Relaxed structures: GeSiC

Films of GeSiC with (11-20) faces were cut to different thicknesses. Each has the bulk's composition, and bare surfaces. Indices refer to the conventional cell of the ordered crystal (P3m1). The in-plane lattice was held at the bulk's, and all atoms relaxed.

The (11-20) surface of GeSiC (P3m1), 4.9 Å film, relaxed in PBEsol (GPAW):
18
Lattice="8.7421 0 0 0 5.7238 0 0 0 16.299" pbc="T T F"
Ge 0.704 1.267 5.803
C 3.649 4.721 6.622
Si 1.857 5.001 6.624
C 6.296 2.688 6.679
Ge 4.397 2.947 6.671
Si 7.22 1.125 6.908
Si 1.778 1.431 8.149
C 3.639 1.789 8.149
Ge 0.614 3.569 8.149
Si 6.919 3.695 8.149
C 6.462 5.568 8.149
Ge 4.462 5.689 8.149
Si 7.22 1.125 9.391
C 6.296 2.688 9.62
Ge 4.397 2.947 9.628
C 3.649 4.721 9.677
Si 1.857 5.001 9.675
Ge 0.704 1.267 10.496

The (11-20) surface of GeSiC (P3m1), 8.2 Å film, relaxed in PBEsol (GPAW):
30
Lattice="8.7421 0 0 0 5.7238 0 0 0 19.5979" pbc="T T F"
Ge 0.623 1.394 5.661
Si 1.884 5.164 6.488
C 3.631 4.717 6.637
Ge 4.423 2.956 6.694
C 6.327 2.744 6.762
Si 7.232 1.199 6.992
Si 1.838 1.569 7.925
Ge 0.656 3.659 7.89
Ge 4.423 5.679 8.126
C 3.685 1.815 8.165
Si 6.957 3.754 8.168
C 6.454 5.645 8.21
Ge 0.626 0.861 9.799
Si 6.967 0.931 9.799
Ge 4.363 2.816 9.799
C 6.414 2.834 9.799
Si 1.842 4.545 9.799
C 3.726 4.725 9.799
C 3.685 1.815 11.433
Si 6.957 3.754 11.43
C 6.454 5.645 11.388
Ge 4.423 5.679 11.471
Si 1.838 1.569 11.673
Ge 0.656 3.659 11.708
Si 7.232 1.199 12.606
C 6.327 2.744 12.836
Ge 4.423 2.956 12.904
C 3.631 4.717 12.961
Si 1.884 5.164 13.11
Ge 0.623 1.394 13.937
